Relaxed structures: Pt3Si

The amount of Au in Pt3Si was varied, by putting it in place of one Pt atom (10-fold site) in cells of 32 and 16 atoms. In each cell the atoms and the lattice relaxed.

Pt3Si (Pnma), relaxed in HSE12:
{"group": "Pnma", "cell": {"a": 5.622, "b": 7.596, "c": 5.487}, "sites": [["Pt", "4c", 0.0062, 0.25, 0.0828], ["Pt", "8d", 0.1808, 0.0484, 0.6859], ["Si", "4c", 0.0866, 0.75, 0.4934]]}

Au substituting for Pt (10-fold site) in Pt3Si (Pnma), 4.17% Au, relaxed in r2SCAN:
32
Lattice="-5.6895 0 -5.5277 5.7365 0 -5.574 5.713 -7.5372 -0.0232" pbc="T T T"
Pt 1.875 -3.398 -10.089
Pt -0.976 -0.375 -9.326
Pt 2.897 -5.653 -8.789
Si 0.57 -1.895 -8.339
Si 5.16 -5.653 -8.181
Pt 2.871 -1.887 -7.894
Pt 6.778 -7.178 -7.34
Pt 1.044 -4.165 -7.286
Pt 6.778 -4.128 -7.34
Pt 9.597 -7.157 -6.652
Pt 3.913 -7.185 -6.594
Pt 3.913 -4.121 -6.594
Pt 0.006 -1.9 -5.998
Pt 5.719 -1.869 -6.021
Si 2.399 -5.653 -5.608
Si 8.072 -5.653 -5.606
Si -2.301 -1.915 -5.519
Si 3.412 -1.854 -5.542
Au -0.008 -5.653 -5.063
Pt 5.766 -5.653 -5.14
Pt 1.876 -3.39 -4.553
Pt -3.837 -0.379 -4.53
Pt 1.851 -0.371 -4.538
Pt -0.999 -3.393 -3.775
Pt 4.723 -3.396 -3.832
Pt -0.99 -0.373 -3.809
Pt 2.874 -5.653 -3.264
Si 5.189 -5.653 -2.807
Si 0.546 -1.874 -2.788
Pt 2.848 -1.882 -2.343
Pt 6.733 -7.141 -1.759
Pt 3.86 -4.148 -1.078

Au substituting for Pt (10-fold site) in Pt3Si (Pnma), 4.17% Au, relaxed in PBEsol:
32
Lattice="-5.5262 0 -5.5292 5.5419 0 -5.5448 5.5341 -7.6683 -0.0078" pbc="T T T"
Pt 1.759 -3.571 -10.073
Pt -0.994 -0.241 -9.31
Pt 2.813 -5.751 -8.608
Si 5.153 -5.751 -8.225
Si 0.292 -1.918 -8.196
Pt 2.683 -1.925 -8.05
Pt 6.582 -7.421 -7.304
Pt 1.017 -4.094 -7.291
Pt 6.582 -4.081 -7.304
Pt 3.791 -7.41 -6.587
Pt 9.325 -7.421 -6.578
Pt 3.791 -4.092 -6.587
Pt -0.085 -1.928 -5.805
Pt 5.449 -1.907 -5.812
Si 3.056 -1.909 -5.655
Si -2.478 -1.925 -5.647
Si 8.023 -5.751 -5.472
Si 2.6 -5.751 -5.384
Pt 5.634 -5.751 -5.293
Au 0.077 -5.751 -5.246
Pt 1.776 -3.588 -4.539
Pt 1.751 -0.263 -4.536
Pt -3.758 -0.246 -4.531
Pt -1.002 -3.593 -3.773
Pt 4.528 -3.568 -3.803
Pt -1.006 -0.266 -3.796
Pt 2.877 -5.751 -3.023
Si 5.273 -5.751 -2.915
Si 0.284 -1.916 -2.659
Pt 2.675 -1.91 -2.513
Pt 6.544 -7.409 -1.761
Pt 3.783 -4.081 -1.033

Au substituting for Pt (10-fold site) in Pt3Si (Pnma), 4.17% Au, relaxed in HSE06:
32
Lattice="-5.6666 0 -5.4859 5.7075 0 -5.5258 5.6871 -7.5624 -0.0199" pbc="T T T"
Pt 1.853 -3.418 -10.005
Pt -0.985 -0.374 -9.254
Pt 2.901 -5.672 -8.717
Si 0.546 -1.9 -8.288
Si 5.151 -5.672 -8.093
Pt 2.838 -1.892 -7.821
Pt 6.747 -7.208 -7.281
Pt 6.747 -4.136 -7.281
Pt 1.042 -4.175 -7.231
Pt 9.556 -7.183 -6.588
Pt 3.898 -7.219 -6.538
Pt 3.898 -4.124 -6.538
Pt -0.009 -1.904 -5.957
Pt 5.678 -1.877 -5.977
Si 2.415 -5.672 -5.573
Si 8.047 -5.672 -5.563
Si -2.309 -1.925 -5.462
Si 3.378 -1.856 -5.482
Pt 5.747 -5.672 -5.094
Au 0.006 -5.672 -5.016
Pt 1.858 -3.404 -4.517
Pt -3.829 -0.377 -4.497
Pt 1.833 -0.363 -4.499
Pt 4.691 -3.414 -3.795
Pt -0.996 -0.368 -3.775
Pt -1.005 -3.407 -3.749
Pt 2.872 -5.672 -3.242
Si 5.177 -5.672 -2.768
Si 0.525 -1.881 -2.782
Pt 2.817 -1.889 -2.315
Pt 6.709 -7.169 -1.746
Pt 3.848 -4.16 -1.062

Au substituting for Pt (10-fold site) in Pt3Si (Pnma), 4.17% Au, relaxed in HSE12:
32
Lattice="-5.6734 0 -5.4671 5.712 0 -5.5044 5.6927 -7.5567 -0.0187" pbc="T T T"
Pt 1.858 -3.41 -9.972
Pt -0.983 -0.38 -9.218
Pt 2.904 -5.668 -8.695
Si 0.558 -1.898 -8.272
Si 5.145 -5.668 -8.052
Pt 2.84 -1.891 -7.779
Pt 6.747 -7.195 -7.256
Pt 6.747 -4.14 -7.256
Pt 1.038 -4.178 -7.208
Pt 9.558 -7.17 -6.559
Pt 3.896 -7.208 -6.508
Pt 3.896 -4.127 -6.508
Pt 5.683 -1.877 -5.968
Pt -0.009 -1.902 -5.949
Si 2.405 -5.668 -5.567
Si 8.039 -5.668 -5.551
Si 3.393 -1.854 -5.45
Si -2.299 -1.925 -5.432
Pt 5.749 -5.668 -5.059
Au 0.005 -5.668 -4.985
Pt 1.863 -3.393 -4.503
Pt -3.83 -0.385 -4.484
Pt 1.839 -0.369 -4.486
Pt 4.7 -3.405 -3.776
Pt -0.992 -0.374 -3.757
Pt -1.003 -3.398 -3.732
Pt 2.87 -5.668 -3.244
Si 0.539 -1.88 -2.786
Si 5.165 -5.668 -2.74
Pt 2.821 -1.888 -2.293
Pt 6.711 -7.157 -1.741
Pt 3.846 -4.165 -1.055

Au substituting for Pt (10-fold site) in Pt3Si (Pnma), 8.33% Au, relaxed in r2SCAN:
16
Lattice="-5.7527 0 0.0577 0.0571 0 -5.5689 0 -7.5108 0" pbc="T T T"
Si -2.26 -1.878 -5.513
Au 0.04 -5.633 -5.075
Pt -3.837 -3.367 -4.539
Pt -3.837 -0.388 -4.539
Pt -0.966 -3.373 -3.786
Pt -0.966 -0.383 -3.786
Pt -2.866 -5.633 -3.24
Si -5.152 -1.878 -2.749
Si -0.595 -5.633 -2.646
Pt -2.86 -1.878 -2.305
Pt -4.709 -7.12 -1.707
Pt -4.709 -4.146 -1.707
Pt -1.854 -7.138 -1.037
Pt -1.854 -4.128 -1.037
Pt -0.019 -1.878 -0.469
Si -3.368 -5.633 -0.014

Au substituting for Pt (10-fold site) in Pt3Si (Pnma), 8.33% Au, relaxed in PBEsol:
16
Lattice="-5.6601 0 0.0459 0.0449 0 -5.5521 0 -7.5081 0" pbc="T T T"
Si -2.33 -1.877 -5.519
Au -5.609 -5.631 -5.051
Pt -3.846 -3.403 -4.491
Pt -3.846 -0.351 -4.491
Pt -1.02 -3.4 -3.813
Pt -1.02 -0.354 -3.813
Pt -2.794 -5.631 -3.205
Si -0.497 -5.631 -2.665
Si -5.171 -1.877 -2.73
Pt -2.854 -1.877 -2.33
Pt -4.574 -7.149 -1.68
Pt -4.574 -4.113 -1.68
Pt -1.761 -7.171 -1.074
Pt -1.761 -4.091 -1.074
Pt -0.042 -1.877 -0.429
Si -3.221 -5.631 -0.003

Au substituting for Pt (10-fold site) in Pt3Si (Pnma), 8.33% Au, relaxed in HSE06:
16
Lattice="-5.7299 0 0.0499 0.0497 0 -5.5275 0 -7.5299 0" pbc="T T T"
Si -2.271 -1.882 -5.462
Au 0.042 -5.647 -5.038
Pt -3.834 -3.384 -4.512
Pt -3.834 -0.381 -4.512
Pt -0.975 -3.385 -3.756
Pt -0.975 -0.38 -3.756
Pt -2.836 -5.647 -3.225
Si -5.154 -1.882 -2.747
Si -0.582 -5.647 -2.608
Pt -2.874 -1.882 -2.284
Pt -4.686 -7.14 -1.71
Pt -4.686 -4.155 -1.71
Pt -1.842 -7.165 -1.027
Pt -1.842 -4.13 -1.027
Pt -0.028 -1.882 -0.469
Si -3.334 -5.647 -0.028

Au substituting for Pt (10-fold site) in Pt3Si (Pnma), 8.33% Au, relaxed in HSE12:
16
Lattice="-5.7321 0 0.0487 0.0488 0 -5.5094 0 -7.5262 0" pbc="T T T"
Si -2.263 -1.882 -5.435
Au 0.041 -5.645 -5.015
Pt -3.833 -3.379 -4.502
Pt -3.833 -0.384 -4.502
Pt -0.973 -3.38 -3.739
Pt -0.973 -0.383 -3.739
Pt -2.835 -5.645 -3.223
Si -5.147 -1.882 -2.749
Si -0.59 -5.645 -2.59
Pt -2.876 -1.882 -2.267
Pt -4.692 -7.132 -1.711
Pt -4.692 -4.157 -1.711
Pt -1.848 -7.158 -1.018
Pt -1.848 -4.132 -1.018
Pt -0.028 -1.882 -0.478
Si -3.343 -5.645 -0.038
